Relaxed structures: In3GaP4

Films of In3GaP4 with (010) faces were cut to different thicknesses. Each has the bulk's composition, and bare surfaces. Indices refer to the conventional cell of the ordered crystal (Cm). On the cubic axes of the simpler crystal in which Ga and In aren't told apart, (010) is of the type {110}. The in-plane lattice was held at the bulk's, and all atoms relaxed.

In3GaP4 (Cm), relaxed in r2SCAN:
{"group": "Cm", "cell": {"a": 13.586, "b": 4.092, "c": 7.103, "beta": 99.92}, "sites": [["Ga", "2a", 0.4999, 0, 0.501], ["In", "2a", 0.0001, 0, 0.0002], ["In", "2a", 0.2477, 0, 0.7439], ["In", "2a", 0.2528, 0.5, 0.2562], ["P", "2a", 0.1767, 0.5, 0.5584], ["P", "2a", 0.1903, 0, 0.0635], ["P", "2a", 0.4386, 0, 0.7966], ["P", "2a", 0.4439, 0.5, 0.3302]]}

The (010) surface of In3GaP4 (Cm), 4.1 Å film, relaxed in r2SCAN:
16
Lattice="7.1014 0.0028 0 -2.3422 13.3839 0 0 0 15.04" pbc="T T F"
P -1.327 9.131 6.108
P 3.399 2.224 6.35
P 1.111 5.76 6.325
P 3.274 12.509 6.367
In -1.012 6.856 7.128
In 3.734 10.154 7.15
Ga 3.707 0.109 7.266
In 1.41 3.456 7.289
In 0.239 10.148 7.75
Ga 2.536 6.801 7.773
In 0.159 0.164 7.911
In 4.905 3.462 7.89
P 4.445 5.817 8.672
P 2.228 8.916 8.69
P -0.06 12.452 8.714
P -0.156 2.439 8.931

The (010) surface of In3GaP4 (Cm), 4.1 Å film, relaxed in PBEsol:
16
Lattice="7.069 -0.0002 0 -2.3372 13.3237 0 0 0 15.04" pbc="T T F"
P -1.327 9.087 6.103
P 3.381 2.214 6.334
P 1.098 5.73 6.307
P 3.253 12.449 6.35
In -1.008 6.826 7.143
In 3.715 10.108 7.162
Ga 3.691 0.108 7.276
In 1.405 3.441 7.296
In 0.236 10.103 7.743
Ga 2.523 6.77 7.763
In 0.16 0.164 7.896
In 4.884 3.447 7.877
P 4.422 5.787 8.689
P 2.213 8.876 8.705
P -0.07 12.392 8.732
P -0.159 2.425 8.937

The (010) surface of In3GaP4 (Cm), 6.1 Å film, relaxed in r2SCAN:
24
Lattice="7.1014 0.0028 0 -2.3422 13.3839 0 0 0 17.0776" pbc="T T F"
P -1.167 9.264 6.218
P 3.611 2.338 6.255
P 3.414 12.598 6.286
P 1.324 5.937 6.381
In 1.428 3.456 6.793
In -0.999 6.831 6.818
In 3.655 10.144 6.797
Ga 3.717 0.119 6.923
P -0.119 2.435 8.538
In 4.55 3.194 8.538
P 4.495 5.779 8.538
Ga 2.207 6.548 8.538
P 2.215 8.951 8.539
In -0.165 9.923 8.539
P -0.055 12.513 8.539
In 4.551 13.27 8.539
Ga 3.718 0.119 10.154
In 1.428 3.456 10.284
In -0.999 6.831 10.259
In 3.655 10.144 10.28
P 1.324 5.936 10.696
P 3.611 2.338 10.822
P 3.414 12.598 10.791
P -1.167 9.264 10.86

The (010) surface of In3GaP4 (Cm), 6.1 Å film, relaxed in PBEsol:
24
Lattice="7.069 -0.0002 0 -2.3372 13.3237 0 0 0 17.0776" pbc="T T F"
P -1.157 9.226 6.215
P 3.603 2.331 6.252
P 3.4 12.546 6.281
P 1.324 5.917 6.374
In 1.427 3.445 6.813
In -0.994 6.801 6.839
In 3.641 10.1 6.817
Ga 3.697 0.115 6.94
P -0.125 2.418 8.538
In 4.516 3.168 8.538
P 4.465 5.744 8.538
Ga 2.181 6.508 8.538
P 2.194 8.907 8.539
In -0.181 9.866 8.539
P -0.078 12.445 8.539
In 4.506 13.197 8.539
Ga 3.697 0.115 10.138
In -0.994 6.801 10.238
In 1.427 3.445 10.264
In 3.641 10.1 10.26
P 1.324 5.917 10.702
P 3.603 2.331 10.825
P 3.4 12.545 10.796
P -1.157 9.225 10.862

The (010) surface of In3GaP4 (Cm), 8.2 Å film, relaxed in r2SCAN:
32
Lattice="7.1014 0.0028 0 -2.3422 13.3839 0 0 0 19.1152" pbc="T T F"
P -1.15 9.261 6.143
P 3.579 2.325 6.226
P 3.418 12.608 6.298
P 1.318 5.934 6.394
In 1.456 3.478 6.934
In -0.967 6.874 6.919
In 3.738 10.177 6.897
Ga 3.755 0.153 7.031
In -0.05 9.993 8.337
In 4.603 3.242 8.388
Ga 2.276 6.609 8.448
In 4.641 13.317 8.434
P 4.527 5.803 8.548
P -0.092 2.47 8.631
P 2.287 8.992 8.578
P 0.01 12.549 8.616
P 3.458 2.3 10.537
P 1.181 5.857 10.498
P -1.264 9.162 10.484
P 3.356 12.495 10.567
In 5.812 6.625 10.681
In 3.432 9.934 10.727
Ga 1.105 13.301 10.667
In 1.121 3.301 10.778
Ga 2.584 6.845 12.083
In 0.204 0.182 12.196
In 4.909 3.485 12.217
In 0.285 10.17 12.181
P 0.147 12.626 12.721
P 4.589 5.916 12.817
P 2.408 9.017 12.889
P 0.021 2.569 12.972

The (010) surface of In3GaP4 (Cm), 8.2 Å film, relaxed in PBEsol:
32
Lattice="7.069 -0.0002 0 -2.3372 13.3237 0 0 0 19.1152" pbc="T T F"
P -1.143 9.222 6.147
P 3.568 2.317 6.221
P 3.404 12.553 6.299
P 1.312 5.911 6.388
In -0.961 6.847 6.948
In 3.725 10.134 6.93
In 1.457 3.465 6.959
Ga 3.74 0.154 7.054
In -0.058 9.944 8.343
In 4.576 3.222 8.387
Ga 2.254 6.573 8.45
In 4.608 13.248 8.441
P -0.096 2.455 8.639
P 4.498 5.771 8.556
P 2.269 8.948 8.592
P -0.005 12.487 8.629
P 3.437 2.286 10.522
P 1.164 5.825 10.486
P -1.265 9.117 10.476
P 3.33 12.432 10.559
In 5.776 6.586 10.674
In 3.408 9.883 10.728
Ga 1.085 13.235 10.665
In 1.11 3.282 10.772
Ga 2.572 6.816 12.061
In 0.208 0.185 12.166
In 4.894 3.472 12.184
In 0.289 10.128 12.156
P 0.143 12.573 12.726
P 4.573 5.891 12.815
P 2.4 8.979 12.894
P 0.025 2.56 12.967

The (010) surface of In3GaP4 (Cm), 10.2 Å film, relaxed in r2SCAN:
40
Lattice="7.1014 0.0028 0 -2.3422 13.3839 0 0 0 21.1528" pbc="T T F"
P 3.634 2.342 6.228
P -1.116 9.296 6.181
P 3.44 12.623 6.291
P 1.357 5.971 6.428
In 1.503 3.502 6.859
In -0.94 6.899 6.902
In 3.746 10.191 6.857
Ga 3.778 0.163 7.015
In 4.621 3.248 8.428
In -0.064 9.995 8.425
P -0.074 2.472 8.511
P 4.539 5.811 8.515
Ga 2.285 6.612 8.519
P 2.278 8.991 8.512
In 4.644 13.319 8.458
P 0.013 12.558 8.597
P 3.515 2.334 10.576
In 1.154 3.313 10.576
P 1.238 5.886 10.576
In 5.851 6.631 10.576
P -1.24 9.193 10.576
In 3.425 9.957 10.576
P 3.387 12.523 10.576
Ga 1.135 13.334 10.576
P -0.074 2.472 12.641
P 4.539 5.811 12.637
Ga 2.285 6.612 12.633
P 2.278 8.991 12.64
P 0.013 12.558 12.555
In 4.621 3.248 12.724
In -0.064 9.995 12.727
In 4.644 13.319 12.694
Ga 3.778 0.163 14.137
In 1.503 3.502 14.293
In -0.94 6.899 14.25
In 3.746 10.191 14.295
P 1.357 5.971 14.725
P 3.634 2.342 14.924
P 3.44 12.623 14.861
P -1.116 9.296 14.971

The (010) surface of In3GaP4 (Cm), 10.2 Å film, relaxed in PBEsol:
40
Lattice="7.069 -0.0002 0 -2.3372 13.3237 0 0 0 21.1528" pbc="T T F"
P 3.628 2.336 6.232
P -1.106 9.257 6.189
P 3.427 12.571 6.295
P 1.355 5.952 6.431
In 1.506 3.493 6.889
In -0.933 6.872 6.937
In 3.735 10.15 6.889
Ga 3.762 0.163 7.04
In 4.594 3.226 8.437
In -0.073 9.944 8.435
P -0.077 2.457 8.519
P 4.511 5.777 8.526
Ga 2.264 6.576 8.529
P 2.26 8.948 8.522
In 4.608 13.251 8.467
P -0.004 12.494 8.607
P 3.497 2.321 10.576
In 1.146 3.296 10.576
P 1.224 5.856 10.576
In 5.819 6.594 10.576
P -1.241 9.148 10.576
In 3.403 9.911 10.576
P 3.362 12.464 10.576
Ga 1.116 13.268 10.576
P -0.004 12.494 12.545
P -0.077 2.457 12.633
P 4.511 5.777 12.626
Ga 2.264 6.576 12.623
P 2.26 8.948 12.631
In 4.594 3.226 12.715
In -0.073 9.944 12.717
In 4.608 13.251 12.685
Ga 3.762 0.163 14.112
In -0.933 6.872 14.216
In 1.506 3.492 14.264
In 3.735 10.15 14.263
P 1.355 5.952 14.721
P 3.628 2.336 14.92
P 3.427 12.571 14.857
P -1.106 9.257 14.963
